Monoclinic Ga4AlSb5 from first principles

The starting structure is that of GaSb (F-43m), with 1/5 of the Ga replaced by Al in one ordered arrangement.

Method
VASP relaxed the cell in r2SCAN, with PBE PAW potentials (Al, Ga_d, Sb), a 450 eV cutoff, Gaussian smearing of 0.02 eV. That geometry also served for the hybrid HSE06 (VASP). A copy was also relaxed with PBEsol (VASP).

Computing times, on virtual CPUs of a shared Intel Xeon server
Method | k-points | One run
r2SCAN (VASP) | 6×6×6 | 2.7 min on 12 CPUs
PBEsol (VASP) | 6×6×6 | 3.2 min on 1 CPU
LAK (VASP) | 6×6×6 | 39 min on 4 CPUs
HSE06 (VASP) | 4×4×4 | 32 min on 16 CPUs
One run is the wall time to compute the 10-atom cell from scratch, at fixed geometry with those k-points, plus any analysis of its bands, orbitals and charges, which differs between methods.

To within 0.02 Å, the relaxed crystal has the higher symmetry R3m. In a test of crystals so near a higher symmetry, about one in twenty had stopped over 1 meV per atom short of its minimum. Spin-orbit coupling is left out of the properties listed below, though the crystal holds Sb.

Structure
The crystal is monoclinic (Cm). Its primitive cell in POSCAR format:
Ga4AlSb5
1.0
0 0 4.3479
0.5286 -3.7282 -2.1739
17.363 3.7298 -2.1739
Al Ga Sb
1 4 5
Direct
0.0002 0.0003 0.0002
0.8007 0.4006 0.2008
0.6003 0.8002 0.4004
0.3999 0.1998 0.5999
0.1992 0.5992 0.7992
0.7005 0.3504 0.0506
0.5004 0.7504 0.2504
0.3 0.1501 0.45
0.0995 0.5497 0.6494
0.8992 0.9493 0.8491

Al has 4 Sb at 2.66 to 2.68 Å; Ga has 4 Sb at 2.65 to 2.66 Å.

Stability
At 0 K, PBEsol finds no imaginary vibration at the zone centre.

Properties
Property | r2SCAN | HSE06 | PBEsol
Band gap (eV) | 0.51 | 0.90 | 0.13
Formation energy (eV/atom) | −0.231 | n/a | −0.112
Volume per atom (Å³) | 29.00 | n/a | 28.71
Harmonic-mean electron mass (m_e) | 0.033 | n/a | n/a
Harmonic-mean hole mass (m_e) | 0.08 | n/a | n/a

In r2SCAN the gap is direct; the valence edge is mainly Sb p; the conduction edge is mainly Ga s and Sb s.